Mg2Be2TeSe3 (R3m)

Mg2Be2TeSe3 was built from MgZnSe2 (R3m; itself made from ZnS by substitution) by replacing 25% of the Se by Te in an ordered pattern, then replacing Zn by Be.

How was it computed?
Our DFT code relaxed the cell in PBEsol, with our DFT code's soft PAW datasets, plane waves to 420 eV, Gaussian smearing of 0.02 eV. That geometry also served for the hybrid PBE0 (VASP). A copy was also relaxed with the machine-learned potential PET-OMat-S.

Computing times, on virtual CPUs of a shared Intel Xeon (Granite Rapids) server
Method | k-points | One run
PBEsol (our DFT code) | 5×5×5 | 47 s on 1 CPU
PBE0 (VASP) | 3×3×3 | not given
PET-OMat-S | n/a | under 1 s on 1 CPU
One run is the wall time to compute the 8-atom cell from scratch, at fixed geometry with those k-points, plus any analysis of its bands, orbitals and charges, which differs between methods.

Spin-orbit coupling is left out of the properties listed below, though the crystal holds Te.

Where are the atoms?
Trigonal, R3m (No. 160, hexagonal axes), with a = 3.956 Å, c = 40.280 Å
Mg 3a (0, 0, 0.2504), 3a (0, 0, 0.7439)
Be 3a (0, 0, 0.9974), 3a (0, 0, 0.5041)
Te 3a (0, 0, 0.4445)
Se 3a (0, 0, 0.9428), 3a (0, 0, 0.1866), 3a (0, 0, 0.6803)

What does the calculation predict?
Band gap (eV): PBEsol gives 0.92, PBE0 gives 2.53
Formation energy (eV/atom): PBEsol gives −0.742, PET-OMat-S gives −0.769
Volume per atom (Å³): PBEsol gives 22.74, PET-OMat-S gives 23.52
Bulk modulus (GPa): PBEsol gives 53, PET-OMat-S gives 49
Harmonic-mean electron mass (m_e): PBEsol gives 0.196
Harmonic-mean hole mass (m_e): PBEsol gives 0.42
Shear modulus (GPa): PBEsol gives 22, PET-OMat-S gives 22
Debye temperature from elasticity (K): PBEsol gives 281, PET-OMat-S gives 282
Highest TO phonon at Γ (cm⁻¹): PBEsol gives 530, PET-OMat-S gives 524

In PBEsol the gap is direct; the valence edge is mainly Te p; the conduction edge is mainly Be s and Se s.

What is known of its stability?
At 0 K, PBEsol finds no imaginary vibration at the zone centre.